Hexagonal TaAu5 from first principles

The starting structure is a calculated one from the Alexandria database (agm003203454).

Method
The geometry is from r2SCAN (500 eV cutoff) under symmetry constraints. Values from the hybrid HSE06 follow a separate relaxation.

Computing times, on virtual CPUs of a shared AMD EPYC server
Method | k-points | One run
r2SCAN | 9×9×8 | 69 s on 1 CPU
r2SCAN+SOC | 9×9×8 | 2.6 min on 1 CPU
HSE06 | 7×7×7 | 84 s on 6 CPUs
One run is the wall time to compute the 6-atom cell from scratch, at fixed geometry with those k-points, plus any analysis of its bands, orbitals and charges, which differs between methods.

The plasma energy is the unscreened one, from the bands' slopes on the Fermi surface, which was sampled on a fine grid of its own, and not on the k-mesh. It is not the plasmon's energy, which is shifted by transitions between bands. Among metals that have been measured, Drude fits to optical data mostly come within 10% of such values for simple and noble metals. They are up to about 40% lower for transition metals and their compounds, and lower still for strongly correlated ones. The mean over directions is a root mean square. Spin-orbit coupling can matter with Au and Ta: in tests on metals with 5d elements, it lowered the plasma energy by 5% typically and 17% at most. The resistivity is only the part that phonons cause in a perfect, ordered crystal, by the Boltzmann equation with harmonic phonons and no thermal expansion. In tests, half of 74 compounds measured 1.1 to 2 times r2SCAN's value, or 1.2 to 2.1 times PBEsol's, in part from their defects. A quarter measured more, carbides often several times as much, and a few about a third less than was computed. Spin-orbit coupling is left out, and can matter with Au or Ta: in tests with Ta, W, Re, Ir and Pt, leaving it out put the resistivity 4 to 36% low. The mean over directions is the inverse of the mean conductivity, and is near a polycrystal's value. HSE06 tends to make a metal's bands too wide and its moments too large, so a GGA is often nearer to measurement.

Structure
The crystal is hexagonal (P-62m). Its primitive cell in extended XYZ format, in Å:
6
Lattice="4.9607 0 0 -2.4804 4.2961 0 0 0 4.8784" pbc="T T T"
Ta 0 0 0
Au 0 2.864 0
Au 2.48 1.432 0
Au 1.587 0 2.439
Au 1.687 2.922 2.439
Au -0.793 1.374 2.439

Properties
Property | r2SCAN | HSE06
Formation energy (eV/atom) | −0.027 | −0.020
Volume per atom (Å³) | 17.33 | 17.27
Resistivity from phonons at 300 K (mean over directions), in μΩ cm | 15.8 | n/a
Drude plasma energy (mean over directions), in eV | 4.35 | n/a

It has no band gap in r2SCAN, and the states at the Fermi level are mainly Ta d and Au d. It has none in HSE06 either.

Stability
At 0 K, r2SCAN finds no imaginary vibration in a supercell of 72 atoms.